Relaxed structures: HfSSe

Biaxial strain was applied to HfSSe in the (0001) plane. Positive strain is tensile. The atoms and the rest of the lattice relaxed, so that the only stress is the imposed one.

HfSSe (P3m1), +0.5% biaxial strain in the (0001) plane, relaxed in PBE+D3(BJ) (GPAW):
{"group": "P3m1", "cell": {"a": 3.678, "c": 5.901}, "sites": [["Hf", "1c", "2/3", "1/3", 0.0128], ["S", "1a", 0, 0, 0.25], ["Se", "1b", "1/3", "2/3", 0.7372]]}

HfSSe (P3m1), +1% biaxial strain in the (0001) plane, relaxed in PBE+D3(BJ) (GPAW):
{"group": "P3m1", "cell": {"a": 3.696, "c": 5.889}, "sites": [["Hf", "1c", "2/3", "1/3", 0.013], ["S", "1a", 0, 0, 0.2491], ["Se", "1b", "1/3", "2/3", 0.738]]}

HfSSe (P3m1), +1.5% biaxial strain in the (0001) plane, relaxed in PBE+D3(BJ) (GPAW):
{"group": "P3m1", "cell": {"a": 3.714, "c": 5.876}, "sites": [["Hf", "1c", "2/3", "1/3", 0.0131], ["S", "1a", 0, 0, 0.2481], ["Se", "1b", "1/3", "2/3", 0.7388]]}

HfSSe (P3m1), +1.5% biaxial strain in the (0001) plane, other dimensions held, relaxed in PBE+D3(BJ) (GPAW):
{"group": "P3m1", "cell": {"a": 3.714, "c": 5.913}, "sites": [["Hf", "1c", "2/3", "1/3", 0.013], ["S", "1a", 0, 0, 0.2468], ["Se", "1b", "1/3", "2/3", 0.7402]]}
